Relaxed structures: TaWMo2P4

The amount of B in TaWMo2P4 was varied, by putting it in place of one P atom (next to 2 Mo and 4 Ta) in cells of 32, 16 and 8 atoms. In each cell the atoms and the lattice relaxed.

TaWMo2P4 (Pmm2), relaxed in PBEsol (Quantum ESPRESSO):
{"group": "Pmm2", "cell": {"a": 3.206, "b": 3.226, "c": 11.214}, "sites": [["Mo", "1b", 0, 0.5, 0.2532], ["Mo", "1b", 0, 0.5, 0.745], ["P", "1c", 0.5, 0, 0.1712], ["P", "1c", 0.5, 0, 0.666], ["P", "1d", 0.5, 0.5, 0.4177], ["P", "1d", 0.5, 0.5, 0.912], ["Ta", "1a", 0, 0, 0.0006], ["W", "1a", 0, 0, 0.501]]}

TaWMo2P4 (Pmm2), relaxed in WC (GPAW):
{"group": "Pmm2", "cell": {"a": 3.211, "b": 3.236, "c": 11.255}, "sites": [["Mo", "1b", 0, 0.5, 0.2532], ["Mo", "1b", 0, 0.5, 0.7449], ["P", "1c", 0.5, 0, 0.1712], ["P", "1c", 0.5, 0, 0.666], ["P", "1d", 0.5, 0.5, 0.4178], ["P", "1d", 0.5, 0.5, 0.9118], ["Ta", "1a", 0, 0, 0.0006], ["W", "1a", 0, 0, 0.5011]]}

TaWMo2P4 (Pmm2), relaxed in TPSS (VASP):
{"group": "Pmm2", "cell": {"a": 3.235, "b": 3.241, "c": 11.271}, "sites": [["Mo", "1b", 0, 0.5, 0.2533], ["Mo", "1b", 0, 0.5, 0.7448], ["P", "1c", 0.5, 0, 0.1711], ["P", "1c", 0.5, 0, 0.6659], ["P", "1d", 0.5, 0.5, 0.4178], ["P", "1d", 0.5, 0.5, 0.912], ["Ta", "1a", 0, 0, 0.0006], ["W", "1a", 0, 0, 0.501]]}

B substituting for P (next to 2 Mo and 4 Ta) in TaWMo2P4 (Pmm2), 6.25% B, relaxed in r2SCAN (VASP):
{"group": "Fmm2", "cell": {"a": 6.489, "b": 12.793, "c": 22.494}, "sites": [["B", "4a", 0, 0, 0.9197], ["Mo", "8c", 0, 0.1231, 0.9993], ["Mo", "8c", 0, 0.1246, 0.5026], ["Mo", "8c", 0, 0.125, 0.2487], ["Mo", "8c", 0, 0.1253, 0.7487], ["P", "4a", 0, 0, 0.1659], ["P", "4a", 0, 0, 0.4197], ["P", "4a", 0, 0, 0.6657], ["P", "8b", 0.25, 0.25, 0.0409], ["P", "8b", 0.25, 0.25, 0.2912], ["P", "8c", 0, 0.2468, 0.4186], ["P", "8c", 0, 0.2498, 0.1658], ["P", "8d", 0.2471, 0, 0.0405], ["P", "8d", 0.2492, 0, 0.7901], ["Ta", "16e", 0.2396, 0.1214, 0.8771], ["W", "16e", 0.2497, 0.1249, 0.1237]]}

B substituting for P (next to 2 Mo and 4 Ta) in TaWMo2P4 (Pmm2), 6.25% B, relaxed in PBEsol (Quantum ESPRESSO):
{"group": "Fmm2", "cell": {"a": 6.431, "b": 12.776, "c": 22.285}, "sites": [["B", "4a", 0, 0, 0.9198], ["Mo", "8c", 0, 0.1231, 0.9991], ["Mo", "8c", 0, 0.1245, 0.5025], ["Mo", "8c", 0, 0.125, 0.2489], ["Mo", "8c", 0, 0.1254, 0.7488], ["P", "4a", 0, 0, 0.1661], ["P", "4a", 0, 0, 0.4196], ["P", "4a", 0, 0, 0.6659], ["P", "8b", 0.25, 0.25, 0.0406], ["P", "8b", 0.25, 0.25, 0.2915], ["P", "8c", 0, 0.2467, 0.4184], ["P", "8c", 0, 0.2498, 0.166], ["P", "8d", 0.247, 0, 0.0403], ["P", "8d", 0.2492, 0, 0.7902], ["Ta", "16e", 0.24, 0.1214, 0.877], ["W", "16e", 0.2497, 0.1249, 0.1237]]}

B substituting for P (next to 2 Mo and 4 Ta) in TaWMo2P4 (Pmm2), 12.5% B, relaxed in r2SCAN (VASP):
16
Lattice="-3.1915 3.2257 0 -3.1915 -3.2257 0 3.1915 0 11.1867" pbc="T T T"
P -4.787 -0.009 1.858
P -1.596 0.009 1.858
Mo -3.187 -1.613 2.819
Mo -3.196 1.613 2.819
P -1.596 -1.613 4.685
P -1.596 1.613 4.678
W -3.191 0 5.64
W 0 0 5.64
P -1.596 0.021 7.508
P 1.596 -0.021 7.508
Mo -0.041 -1.613 8.407
Mo 0.041 1.613 8.407
B -1.596 -1.613 10.189
P -1.596 1.613 10.184
Ta -3.191 0 11.105
Ta 0 0 11.105

B substituting for P (next to 2 Mo and 4 Ta) in TaWMo2P4 (Pmm2), 12.5% B, relaxed in PBEsol (Quantum ESPRESSO):
16
Lattice="-3.1882 3.1956 0 -3.1882 -3.1956 0 3.1882 0 11.0843" pbc="T T T"
P -4.782 -0.01 1.836
P -1.594 0.01 1.836
Mo -3.183 -1.598 2.79
Mo -3.193 1.598 2.79
P -1.594 -1.598 4.638
P -1.594 1.598 4.63
W -3.188 0 5.589
W 0 0 5.589
P -1.594 0.025 7.445
P 1.594 -0.025 7.445
Mo -0.044 -1.598 8.332
Mo 0.044 1.598 8.332
B -1.594 -1.598 10.1
P -1.594 1.598 10.091
Ta -3.188 0 11.004
Ta 0 0 11.004

B substituting for P (next to 2 Mo and 4 Ta) in TaWMo2P4 (Pmm2), 25% B, relaxed in r2SCAN (VASP):
8
Lattice="3.1569 0 0 0 3.2068 0 0 0 11.0791" pbc="T T T"
P 1.578 0 1.779
Mo 0 1.603 2.781
P 1.578 1.603 4.648
W 0 0 5.613
P 1.578 0 7.495
Mo 0 1.603 8.402
B 1.578 1.603 10.085
Ta 0 0 10.901

B substituting for P (next to 2 Mo and 4 Ta) in TaWMo2P4 (Pmm2), 25% B, relaxed in PBEsol (Quantum ESPRESSO):
8
Lattice="3.157 0 0 0 3.1711 0 0 0 10.9854" pbc="T T T"
P 1.578 0 1.758
Mo 0 1.586 2.755
P 1.578 1.586 4.602
W 0 0 5.567
P 1.578 0 7.437
Mo 0 1.586 8.329
B 1.578 1.586 10.003
Ta 0 0 10.816

B substituting for P (next to 2 Mo and 4 Ta) in TaWMo2P4 (Pmm2), 25% B, relaxed in WC (GPAW):
8
Lattice="3.1603 0 0 0 3.182 0 0 0 11.0186" pbc="T T T"
P 1.58 0 1.764
Mo 0 1.591 2.762
P 1.58 1.591 4.617
W 0 0 5.585
P 1.58 0 7.461
Mo 0 1.591 8.357
B 1.58 1.591 10.03
Ta 0 0 10.844

B substituting for P (next to 2 Mo and 4 Ta) in TaWMo2P4 (Pmm2), 25% B, relaxed in TPSS (VASP):
8
Lattice="3.1828 0 0 0 3.1856 0 0 0 11.0398" pbc="T T T"
P 1.591 0 1.766
Mo 0 1.593 2.769
P 1.591 1.593 4.626
W 0 0 5.595
P 1.591 0 7.473
Mo 0 1.593 8.371
B 1.591 1.593 10.054
Ta 0 0 10.866
